CsTlTaCl6 (P3m1)

CsTlTaCl6 was derived from Cs2TaBr6 (P-3m1) by replacing Br by Cl, then replacing 50% of the Cs by Tl in an ordered pattern.

r2SCAN: meta-GGA DFT (VASP), gave the structure
PBEsol: plane-wave DFT (VASP), relaxed for itself
PET-OMat-S: machine-learned potential, relaxed for itself

Computing times, on virtual CPUs of a shared Intel Xeon server
Method | k-points | One run
r2SCAN (VASP) | 5×5×5 | not given
r2SCAN (GPAW) | 5×5×5 | 7.8 min on 8 CPUs
PBEsol (VASP) | 5×5×5 | not given
MS1 (VASP) | 5×5×5 | not given
MS2 (GPAW) | 5×5×5 | 8.6 min on 8 CPUs
PET-OMat-S | n/a | under 1 s on 1 CPU
One run is the wall time to compute the 9-atom cell from scratch, at fixed geometry with those k-points, plus any analysis of its bands, orbitals and charges, which differs between methods.

The density of states is a broadened average over interpolated bands, and can be 20% or more from the value at the Fermi level itself.

Trigonal, P3m1 (No. 156), with a = 7.110 Å, c = 5.995 Å
Cl 3d (0.3233, 0.1616, 0.783), 3d (0.1606, 0.3212, 0.238)
Tl 1c (2/3, 1/3, 0.195)
Cs 1b (1/3, 2/3, 0.731)
Ta 1a (0, 0, 0.011)

At 0 K, PBEsol finds no imaginary vibration at the zone centre, though PET-OMat-S finds a vibration that is very soft or unstable.

Formation energy (eV/atom): r2SCAN gives −1.636, PBEsol gives −1.438, PET-OMat-S gives −1.610
Volume per atom (Å³): r2SCAN gives 29.16, PBEsol gives 28.19, PET-OMat-S gives 32.58
Bulk modulus (GPa): r2SCAN gives 13, PBEsol gives 11
Density of states within 0.4 eV of E_F (states/eV per atom): r2SCAN gives 0.78, PBEsol gives 0.74
Shear modulus (GPa): r2SCAN gives 7, PBEsol gives 6
Debye temperature from elasticity (K): r2SCAN gives 133, PBEsol gives 120

It has no band gap in r2SCAN, and the states at the Fermi level are mainly Ta d. LDA in the program GPAW disagrees on the volume per atom, giving 25.38 Å³. The hybrid HSE06 in the program VASP has no result, as it failed a test of convergence. The hybrid HSE12 in the program VASP has no result, as it failed a test of convergence.